Magnetic moments of CaFe3Cr4O12 (Im-3)

The starting structure is that of CaCu3Mn4O12 (Im-3), with Mn replaced by Cr, and Cu replaced by Fe.

Method
VASP relaxed the atoms and the lattice in PBE+U, with PBE PAW potentials (O, Ca_pv, Cr_pv, Fe_pv), a 520 eV cutoff, Gaussian smearing of 0.05 eV, U = 3.7 eV on Cr d, U = 5.3 eV on Fe d and 4×4×4 k-points along the computed cell's own vectors. r2SCAN was run once at that geometry, with no U, from the same starting spins. Its potential for Cr has the 3p shell in the core. The spins are collinear and spin–orbit coupling is left out, so no moment has an orbital part. An atom's moment is the part within a sphere round it, so the atoms' moments needn't add up to the cell's. In a test, such moments on V to Ni lay typically 0.2 to 0.4 μB from measured ordered moments. In a test, a search of spin orders like the one below ended with antiparallel spins for three in four known antiferromagnets, and with parallel ones for seven in eight ferromagnets.

Computing times, on virtual CPUs of a shared server
Method | k-points | Work | Runs | Total CPU time
PBE+U (VASP) | 4×4×4 | 1 cell of 20 atoms, relaxed | 8 | 1.7 h
r2SCAN (VASP) | 4×4×4 | 1 cell of 20 atoms, fixed geometry | 1 | 17 min
A total includes any relaxation, mostly from another method's geometry, and further runs for band edges, spin states, other properties or references, whose cells and meshes can differ.

A machine-learned potential finds that the relaxed structure, once disturbed, distorts and gains about 32 meV per atom or more. In a metal, r2SCAN tends to overstate moments. The PBE+U formation energy is against the pure elements, each relaxed by the same method but with no U on Cr or Fe. It includes the fitted corrections of Wang et al. (2021) that the Materials Project uses: −0.687 eV for each O, −1.999 eV for each Cr and −2.256 eV for each Fe. In a test on known compounds, such values lay typically 0.05 eV per atom from measured enthalpies, and over 0.18 in one case of ten. It doesn't show whether the crystal is stable against other compounds.

Structure
The crystal is cubic, Im-3 (No. 204), with a = 7.474 Å. These and the sites are of the conventional cell, and the computed one has 20 atoms.

Element | Site | Position | Spin moment in PBE+U (μB) | Spin moment in r2SCAN (μB)
O | 24g | 0, 0.1815, 0.3088 | 0.17 | 0.16
Ca | 2a | 0, 0, 0 | 0.02 | 0.02
Cr | 8c | 1/4, 1/4, 1/4 | −2.75 | −2.59
Fe | 6b | 0, 0, 1/2 | 4.26 | 4.07

Results
Property | Method and value
Net spin moment of the 20-atom cell | PBE+U gives 4.00 μB, r2SCAN gives 4.00 μB
Formation energy | PBE+U gives −2.080 eV/atom
Volume | PBE+U gives 10.44 Å³ per atom

In PBE+U the state given has antiparallel spins that don't cancel, and no gap or one of under 0.1 eV. Its spins started with sizes of 4 μB on Cr and 5 μB on Fe. The crystal was first relaxed from a start with parallel spins, and two other patterns of signs were then tried at that geometry. The lower lay 60 meV per atom of Cr or Fe below the first state, so it was relaxed in its turn and is the one given. The first had parallel spins, with a net moment of 26.00 μB for this cell. An order that wasn't tried may lie lower. The relaxation kept the symmetry of the atoms and their starting spins. Any distortions of under 0.02 Å were then averaged out.